Relaxed structures: BiTeF

In BiTeF, every Bi atom was replaced by As or Sb. Each began in the structure of BiTeF, and the atoms and the lattice relaxed within its symmetry.

BiTeF (P63mc), relaxed in PBEsol (VASP):
{"group": "P6_3mc", "cell": {"a": 4.132, "c": 10.796}, "sites": [["Bi", "2b", "1/3", "2/3", 0.0058], ["F", "2a", 0, 0, 0.0846], ["Te", "2b", "1/3", "2/3", 0.339]]}

BiTeF (P63mc), relaxed in SOGGA (VASP):
{"group": "P6_3mc", "cell": {"a": 4.109, "c": 10.77}, "sites": [["Bi", "2b", "1/3", "2/3", 0.0056], ["F", "2a", 0, 0, 0.0857], ["Te", "2b", "1/3", "2/3", 0.338]]}

BiTeF (P63mc), relaxed in r2SCAN+D3(BJ) (GPAW):
{"group": "P6_3mc", "cell": {"a": 4.158, "c": 10.781}, "sites": [["Bi", "2b", "1/3", "2/3", 0.0057], ["F", "2a", 0, 0, 0.0838], ["Te", "2b", "1/3", "2/3", 0.3398]]}

AsTeF (P63mc), unstable to distortion according to a learned potential, relaxed in PBEsol (VASP):
{"group": "P6_3mc", "cell": {"a": 3.753, "c": 10.525}, "sites": [["As", "2b", "1/3", "2/3", 0.9956], ["F", "2a", 0, 0, 0.0934], ["Te", "2b", "1/3", "2/3", 0.3403]]}

AsTeF (P63mc), unstable to distortion according to a learned potential, relaxed in SOGGA (VASP):
{"group": "P6_3mc", "cell": {"a": 3.729, "c": 10.493}, "sites": [["As", "2b", "1/3", "2/3", 0.9957], ["F", "2a", 0, 0, 0.0941], ["Te", "2b", "1/3", "2/3", 0.3395]]}
